Relaxed structures: LaCd

In LaCd, every Cd atom was replaced by Zn or In. Each began in the structure of LaCd, and the atoms and the lattice relaxed within its symmetry.

LaIn (Pm-3m), relaxed in PBEsol (VASP):
{"group": "Pm-3m", "cell": {"a": 3.895}, "sites": [["In", "1a", 0, 0, 0], ["La", "1b", 0.5, 0.5, 0.5]]}

LaIn (Pm-3m), relaxed in LDA (GPAW):
{"group": "Pm-3m", "cell": {"a": 3.85}, "sites": [["In", "1a", 0, 0, 0], ["La", "1b", 0.5, 0.5, 0.5]]}

LaZn (Pm-3m), held on the lattice of LaCd, relaxed in PBEsol (VASP):
{"group": "Pm-3m", "cell": {"a": 3.861}, "sites": [["La", "1b", 0.5, 0.5, 0.5], ["Zn", "1a", 0, 0, 0]]}

LaZn (Pm-3m), held on the lattice of LaCd, relaxed in LDA (GPAW):
{"group": "Pm-3m", "cell": {"a": 3.813}, "sites": [["La", "1b", 0.5, 0.5, 0.5], ["Zn", "1a", 0, 0, 0]]}

LaZn (Pm-3m), held on the lattice of LaCd, relaxed in r2SCAN (VASP):
{"group": "Pm-3m", "cell": {"a": 3.932}, "sites": [["La", "1b", 0.5, 0.5, 0.5], ["Zn", "1a", 0, 0, 0]]}
